Relaxed structures: HfS2

Superlattices of HfS2 and HfSe2 were built with (0001) interfaces. Each has n planes of S and then n of Se, and n was varied. Each stands free: its atoms and lattice relaxed, so the two kinds of layer share one in-plane lattice. The two pure crystals are given unstrained, in the same structure.

HfSeS (P3m1), 1 + 1 superlattice, relaxed in r2SCAN+D3(BJ) (VASP):
{"group": "P3m1", "cell": {"a": 3.681, "c": 6.037}, "sites": [["Hf", "1a", 0, 0, 0.9878], ["S", "1c", "2/3", "1/3", 0.759], ["Se", "1b", "1/3", "2/3", 0.2532]]}

HfSeS (P3m1), 1 + 1 superlattice, relaxed in rev-vdW-DF2 (VASP):
{"group": "P3m1", "cell": {"a": 3.674, "c": 6.004}, "sites": [["Hf", "1a", 0, 0, 0.9872], ["S", "1c", "2/3", "1/3", 0.754], ["Se", "1b", "1/3", "2/3", 0.2588]]}

HfSeS (P-3m1), 2 + 2 superlattice, relaxed in r2SCAN+D3(BJ) (VASP):
{"group": "P-3m1", "cell": {"a": 3.683, "c": 12.067}, "sites": [["Hf", "2c", 0, 0, 0.261], ["S", "2d", "1/3", "2/3", 0.3755], ["Se", "2d", "1/3", "2/3", 0.8716]]}

HfSeS (P-3m1), 2 + 2 superlattice, relaxed in rev-vdW-DF2 (VASP):
{"group": "P-3m1", "cell": {"a": 3.677, "c": 11.992}, "sites": [["Hf", "2c", 0, 0, 0.2612], ["S", "2d", "1/3", "2/3", 0.3778], ["Se", "2d", "1/3", "2/3", 0.8747]]}

HfSeS (P3m1), 3 + 3 superlattice, relaxed in r2SCAN+D3(BJ) (VASP):
{"group": "P3m1", "cell": {"a": 3.683, "c": 18.099}, "sites": [["Hf", "1a", 0, 0, 0.3363], ["Hf", "1a", 0, 0, 0.6698], ["Hf", "1a", 0, 0, 0.9899], ["S", "1b", "1/3", "2/3", 0.7474], ["S", "1c", "2/3", "1/3", 0.5922], ["S", "1c", "2/3", "1/3", 0.9136], ["Se", "1b", "1/3", "2/3", 0.0783], ["Se", "1b", "1/3", "2/3", 0.4236], ["Se", "1c", "2/3", "1/3", 0.2491]]}

HfSeS (P3m1), 3 + 3 superlattice, relaxed in rev-vdW-DF2 (VASP):
{"group": "P3m1", "cell": {"a": 3.677, "c": 17.99}, "sites": [["Hf", "1a", 0, 0, 0.3363], ["Hf", "1a", 0, 0, 0.6697], ["Hf", "1a", 0, 0, 0.9897], ["S", "1b", "1/3", "2/3", 0.7489], ["S", "1c", "2/3", "1/3", 0.5905], ["S", "1c", "2/3", "1/3", 0.912], ["Se", "1b", "1/3", "2/3", 0.0803], ["Se", "1b", "1/3", "2/3", 0.4255], ["Se", "1c", "2/3", "1/3", 0.247]]}

HfSeS (P-3m1), 4 + 4 superlattice, relaxed in r2SCAN+D3(BJ) (VASP):
{"group": "P-3m1", "cell": {"a": 3.683, "c": 24.126}, "sites": [["Hf", "1a", 0, 0, 0], ["Hf", "1b", 0, 0, 0.5], ["Hf", "2c", 0, 0, 0.2599], ["S", "2d", "1/3", "2/3", 0.3171], ["S", "2d", "1/3", "2/3", 0.5582], ["Se", "2d", "1/3", "2/3", 0.0655], ["Se", "2d", "1/3", "2/3", 0.8064]]}

HfSeS (P-3m1), 4 + 4 superlattice, relaxed in rev-vdW-DF2 (VASP):
{"group": "P-3m1", "cell": {"a": 3.676, "c": 23.978}, "sites": [["Hf", "1a", 0, 0, 0], ["Hf", "1b", 0, 0, 0.5], ["Hf", "2c", 0, 0, 0.26], ["S", "2d", "1/3", "2/3", 0.3183], ["S", "2d", "1/3", "2/3", 0.5594], ["Se", "2d", "1/3", "2/3", 0.067], ["Se", "2d", "1/3", "2/3", 0.808]]}
